Relaxed structures: Cu2ZrSSeTe

Films of Cu2ZrSSeTe with (001) faces were cut to different thicknesses. Each has the bulk's composition, and bare surfaces. Indices refer to the conventional cell of the ordered crystal (C2/m). The in-plane lattice was held at the bulk's, and all atoms relaxed.

Cu2ZrSSeTe (C2/m), relaxed in PBEsol:
{"group": "C2/m", "cell": {"a": 19.243, "b": 3.906, "c": 7.124, "beta": 99.79}, "sites": [["Cu", "4i", 0.0439, 0, 0.1619], ["Cu", "4i", 0.2111, 0.5, 0.4225], ["S", "4i", 0.0779, 0, 0.8619], ["Se", "4i", 0.0835, 0.5, 0.3493], ["Te", "4i", 0.2493, 0.5, 0.7841], ["Zr", "4i", 0.1369, 0.5, 0.0432]]}

Cu2ZrSSeTe (C2/m), relaxed in r2SCAN:
{"group": "C2/m", "cell": {"a": 19.459, "b": 3.955, "c": 7.248, "beta": 99.81}, "sites": [["Cu", "4i", 0.0435, 0, 0.1632], ["Cu", "4i", 0.211, 0.5, 0.4234], ["S", "4i", 0.0788, 0, 0.8691], ["Se", "4i", 0.0837, 0.5, 0.3447], ["Te", "4i", 0.249, 0.5, 0.7805], ["Zr", "4i", 0.1377, 0.5, 0.0455]]}

The (001) surface of Cu2ZrSSeTe (C2/m), 7.0 Å film, relaxed in HSE06:
12
Lattice="3.9678 0 0 -1.9839 9.7174 0 0 0 18.9285" pbc="T T F"
Cu 0 4.871 6.633
Se 0 7.242 7.002
Te 1.984 3.83 7.849
Cu 1.984 7.821 8.275
S 0 0.493 8.539
Zr 0 5.831 9.182
Zr 1.984 1.439 9.747
S 1.984 6.777 10.39
Cu 1.984 9.166 10.654
Te 0 3.44 11.08
Se 1.984 0.027 11.926
Cu 1.984 2.399 12.296

The (001) surface of Cu2ZrSSeTe (C2/m), 7.0 Å film, relaxed in PBEsol:
12
Lattice="3.9062 -0.0001 0 -1.9533 9.6221 0 0 0 18.9285" pbc="T T F"
Cu -0.001 4.886 6.741
Se 0 7.224 7.027
Te 1.953 3.785 7.852
Cu 1.953 7.731 8.334
S 0 0.443 8.491
Zr 0 5.789 9.225
Zr 1.953 1.409 9.703
S 1.953 6.756 10.437
Cu 1.953 9.089 10.594
Te 0 3.414 11.077
Se 0 9.597 11.901
Cu 1.954 2.313 12.188

The (001) surface of Cu2ZrSSeTe (C2/m), 7.0 Å film, relaxed in r2SCAN:
12
Lattice="3.9556 0 0 -1.9778 9.7363 0 0 0 18.9285" pbc="T T F"
Cu 0 4.945 6.721
Se 0 7.296 7.024
Te 1.978 3.823 7.799
Cu 1.978 7.828 8.31
S 0 0.457 8.515
Zr 0 5.843 9.22
Zr 1.978 1.442 9.708
S 1.978 6.827 10.413
Cu 1.978 9.193 10.618
Te 0 3.461 11.129
Se 0 9.725 11.905
Cu 1.978 2.339 12.207

The (001) surface of Cu2ZrSSeTe (C2/m), 14.0 Å film, relaxed in HSE06:
24
Lattice="3.9678 0 0 -1.9839 9.7174 0 0 0 25.949" pbc="T T F"
Cu 0 4.817 6.536
Se 0 7.195 6.908
Te 1.984 3.774 7.764
Cu 1.984 7.782 8.184
S 0 0.448 8.462
Zr 0 5.789 9.076
Zr 1.984 1.364 9.71
S 1.984 6.711 10.297
Cu 1.984 9.087 10.562
Te 0 3.334 10.938
Se 0 9.67 11.84
Cu 1.984 2.32 12.449
Cu 0 3.726 13.5
Se 0 6.093 14.109
Te 1.984 2.713 15.011
Cu 1.984 6.676 15.387
S 1.984 9.052 15.652
Zr 0 4.682 16.239
Zr 1.984 0.258 16.873
S 1.984 5.598 17.487
Cu 1.984 7.981 17.765
Te 0 2.272 18.185
Se 0 8.568 19.041
Cu 1.984 1.229 19.413

The (001) surface of Cu2ZrSSeTe (C2/m), 14.0 Å film, relaxed in PBEsol:
24
Lattice="3.9062 -0.0001 0 -1.9533 9.6221 0 0 0 25.949" pbc="T T F"
Cu 0 4.881 6.745
Se 0 7.225 7.034
Te 1.953 3.783 7.864
Cu 1.953 7.742 8.346
S 0 0.443 8.505
Zr -0.001 5.806 9.221
Zr 1.953 1.38 9.761
S 1.953 6.743 10.454
Cu 1.953 9.067 10.611
Te 0 3.345 10.981
Se 0 9.601 11.921
Cu 1.953 2.343 12.428
Cu 0 3.644 13.521
Se 0 6.008 14.028
Te 1.953 2.642 14.968
Cu 1.953 6.542 15.338
S 1.953 8.866 15.495
Zr 0 4.607 16.188
Zr 1.954 0.181 16.728
S 1.953 5.544 17.444
Cu 1.953 7.867 17.603
Te 0 2.204 18.085
Se 0 8.384 18.915
Cu 1.953 1.105 19.204

The (001) surface of Cu2ZrSSeTe (C2/m), 14.0 Å film, relaxed in r2SCAN:
24
Lattice="3.9556 0 0 -1.9778 9.7363 0 0 0 25.949" pbc="T T F"
Cu -0.001 4.941 6.665
Se -0.001 7.3 6.974
Te 1.977 3.821 7.752
Cu 1.977 7.837 8.268
S 0 0.452 8.482
Zr -0.001 5.858 9.154
Zr 1.977 1.409 9.719
S 1.977 6.81 10.373
Cu 1.977 9.164 10.585
Te 0 3.384 10.973
Se -0.001 9.726 11.873
Cu 1.978 2.367 12.426
Cu 0 3.691 13.523
Se 0.001 6.069 14.076
Te 1.978 2.674 14.976
Cu 1.978 6.631 15.364
S 1.978 8.984 15.576
Zr 0 4.649 16.23
Zr 1.978 0.2 16.795
S 1.978 5.606 17.467
Cu 1.979 7.957 17.681
Te 0.001 2.237 18.197
Se 0.001 8.494 18.975
Cu 1.978 1.117 19.284

The (001) surface of Cu2ZrSSeTe (C2/m), 21.1 Å film, relaxed in HSE06:
36
Lattice="3.9678 0 0 -1.9839 9.7174 0 0 0 32.9694" pbc="T T F"
Cu 0 4.8 6.43
Se 0 7.179 6.805
Te 1.984 3.756 7.658
Cu 1.984 7.765 8.081
S 0 0.431 8.356
Zr 0 5.77 8.972
Zr 1.984 1.345 9.606
S 1.984 6.691 10.194
Cu 1.984 9.067 10.456
Te 0 3.313 10.837
Se 0 9.647 11.733
Cu 1.984 2.294 12.348
Cu 0 3.694 13.399
Se 0 6.059 14.017
Te 1.984 2.66 14.916
Cu 1.984 6.64 15.298
S 1.984 9.011 15.578
Zr 0 4.638 16.131
Zr 1.984 0.184 16.839
S 1.984 5.529 17.392
Cu 1.984 7.899 17.672
Te 0 2.162 18.053
Se 0 8.481 18.952
Cu 1.984 1.129 19.57
Cu 0 2.529 20.621
Se 0 4.893 21.237
Te 1.984 1.509 22.133
Cu 1.984 5.473 22.514
S 1.984 7.849 22.775
Zr 0 3.478 23.363
Zr 0 8.77 23.997
S 1.984 4.391 24.613
Cu 1.984 6.774 24.888
Te 0 1.066 25.311
Se 0 7.361 26.164
Cu 1.984 0.022 26.539

The (001) surface of Cu2ZrSSeTe (C2/m), 21.1 Å film, relaxed in PBEsol:
36
Lattice="3.9062 -0.0001 0 -1.9533 9.6221 0 0 0 32.9694" pbc="T T F"
Cu -0.001 4.891 6.741
Se -0.001 7.235 7.031
Te 1.952 3.792 7.861
Cu 1.952 7.752 8.343
S -0.001 0.453 8.503
Zr -0.001 5.817 9.218
Zr 1.952 1.389 9.759
S 1.952 6.753 10.451
Cu 1.952 9.077 10.608
Te -0.001 3.355 10.979
Se -0.001 9.61 11.918
Cu 1.952 2.352 12.427
Cu 0 3.654 13.519
Se 0 6.018 14.034
Te 1.953 2.638 14.969
Cu 1.953 6.553 15.35
S 1.953 8.868 15.515
Zr 0 4.617 16.181
Zr 1.953 0.158 16.788
S 1.953 5.529 17.455
Cu 1.953 7.845 17.619
Te 0 2.137 18
Se 0 8.379 18.935
Cu 1.954 1.121 19.451
Cu 0.001 2.423 20.542
Se 0.001 4.787 21.051
Te 1.954 1.42 21.99
Cu 1.954 5.32 22.361
S 1.954 7.644 22.518
Zr 0.001 3.386 23.21
Zr 0.001 8.581 23.752
S 1.954 4.322 24.467
Cu 1.954 6.645 24.626
Te 0.001 0.983 25.108
Se 0.001 7.162 25.939
Cu 0.001 9.506 26.228

The (001) surface of Cu2ZrSSeTe (C2/m), 21.1 Å film, relaxed in r2SCAN:
36
Lattice="3.9556 0 0 -1.9778 9.7363 0 0 0 32.9694" pbc="T T F"
Cu -0.001 4.932 6.61
Se -0.001 7.292 6.918
Te 1.977 3.813 7.697
Cu 1.977 7.829 8.213
S -0.001 0.443 8.428
Zr -0.001 5.85 9.098
Zr 1.977 1.401 9.664
S 1.977 6.803 10.317
Cu 1.977 9.156 10.532
Te -0.001 3.377 10.916
Se -0.001 9.72 11.819
Cu 1.977 2.363 12.371
Cu 0 3.696 13.464
Se 0 6.077 14.022
Te 1.978 2.669 14.921
Cu 1.978 6.639 15.319
S 1.978 8.98 15.549
Zr 0 4.659 16.161
Zr 1.978 0.173 16.808
S 1.978 5.588 17.42
Cu 1.978 7.929 17.651
Te 0 2.163 18.049
Se 0 8.491 18.947
Cu 1.978 1.136 19.506
Cu 0.001 2.469 20.599
Se 0.001 4.848 21.15
Te 1.979 1.455 22.053
Cu 1.979 5.412 22.438
S 1.979 7.765 22.652
Zr 0.001 3.431 23.305
Zr 0.001 8.718 23.871
S 1.979 4.388 24.541
Cu 1.979 6.739 24.756
Te 0.001 1.019 25.273
Se 0.001 7.276 26.051
Cu 0.001 9.636 26.359
